Relaxed structures: CdCu2O3

Biaxial strain was applied to CdCu2O3 in the (0001) plane. Positive strain is tensile. Indices refer to the conventional cell of the ordered crystal (P3m1). The atoms and the rest of the lattice relaxed, so that the only stress is the imposed one.

CdCu2O3 (P3m1), -1.6% biaxial strain in the (0001) plane, spin-polarized, relaxed in PBEsol (VASP):
{"group": "P3m1", "cell": {"a": 3.217, "c": 16.569}, "sites": [["Cd", "1b", "1/3", "2/3", 0.1455], ["Cd", "1c", "2/3", "1/3", 0.3407], ["Cu", "1a", 0, 0, 0.5221], ["Cu", "1a", 0, 0, 0.9781], ["Cu", "1b", "1/3", "2/3", 0.6753], ["Cu", "1c", "2/3", "1/3", 0.8265], ["O", "1a", 0, 0, 0.4075], ["O", "1a", 0, 0, 0.86], ["O", "1b", "1/3", "2/3", 0.0136], ["O", "1b", "1/3", "2/3", 0.5591], ["O", "1c", "2/3", "1/3", 0.2123], ["O", "1c", "2/3", "1/3", 0.7094]]}

CdCu2O3 (P3m1), -0.8% biaxial strain in the (0001) plane, spin-polarized, relaxed in PBEsol (VASP):
{"group": "P3m1", "cell": {"a": 3.243, "c": 16.426}, "sites": [["Cd", "1b", "1/3", "2/3", 0.1458], ["Cd", "1c", "2/3", "1/3", 0.3415], ["Cu", "1a", 0, 0, 0.5231], ["Cu", "1a", 0, 0, 0.9785], ["Cu", "1b", "1/3", "2/3", 0.6759], ["Cu", "1c", "2/3", "1/3", 0.8269], ["O", "1a", 0, 0, 0.4072], ["O", "1a", 0, 0, 0.8594], ["O", "1b", "1/3", "2/3", 0.0126], ["O", "1b", "1/3", "2/3", 0.5586], ["O", "1c", "2/3", "1/3", 0.2117], ["O", "1c", "2/3", "1/3", 0.7088]]}

CdCu2O3 (P3m1), +0.8% biaxial strain in the (0001) plane, spin-polarized, relaxed in PBEsol (VASP):
{"group": "P3m1", "cell": {"a": 3.295, "c": 16.158}, "sites": [["Cd", "1b", "1/3", "2/3", 0.1467], ["Cd", "1c", "2/3", "1/3", 0.3432], ["Cu", "1a", 0, 0, 0.5249], ["Cu", "1a", 0, 0, 0.9792], ["Cu", "1b", "1/3", "2/3", 0.6766], ["Cu", "1c", "2/3", "1/3", 0.8273], ["O", "1a", 0, 0, 0.4067], ["O", "1a", 0, 0, 0.8584], ["O", "1b", "1/3", "2/3", 0.011], ["O", "1b", "1/3", "2/3", 0.5575], ["O", "1c", "2/3", "1/3", 0.2107], ["O", "1c", "2/3", "1/3", 0.7078]]}

CdCu2O3 (P3m1), +1.6% biaxial strain in the (0001) plane, spin-polarized, relaxed in PBEsol (VASP):
{"group": "P3m1", "cell": {"a": 3.321, "c": 16.031}, "sites": [["Cd", "1b", "1/3", "2/3", 0.1472], ["Cd", "1c", "2/3", "1/3", 0.3441], ["Cu", "1a", 0, 0, 0.5257], ["Cu", "1a", 0, 0, 0.9794], ["Cu", "1b", "1/3", "2/3", 0.6769], ["Cu", "1c", "2/3", "1/3", 0.8275], ["O", "1a", 0, 0, 0.4063], ["O", "1a", 0, 0, 0.8579], ["O", "1b", "1/3", "2/3", 0.0103], ["O", "1b", "1/3", "2/3", 0.557], ["O", "1c", "2/3", "1/3", 0.2102], ["O", "1c", "2/3", "1/3", 0.7073]]}

CdCu2O3 (P3m1), +1.6% biaxial strain in the (0001) plane, other dimensions held, spin-polarized, relaxed in PBEsol (VASP):
{"group": "P3m1", "cell": {"a": 3.321, "c": 16.289}, "sites": [["Cd", "1b", "1/3", "2/3", 0.1474], ["Cd", "1c", "2/3", "1/3", 0.3434], ["Cu", "1a", 0, 0, 0.5242], ["Cu", "1a", 0, 0, 0.9791], ["Cu", "1b", "1/3", "2/3", 0.6761], ["Cu", "1c", "2/3", "1/3", 0.827], ["O", "1a", 0, 0, 0.4061], ["O", "1a", 0, 0, 0.8589], ["O", "1b", "1/3", "2/3", 0.0117], ["O", "1b", "1/3", "2/3", 0.5575], ["O", "1c", "2/3", "1/3", 0.2107], ["O", "1c", "2/3", "1/3", 0.708]]}
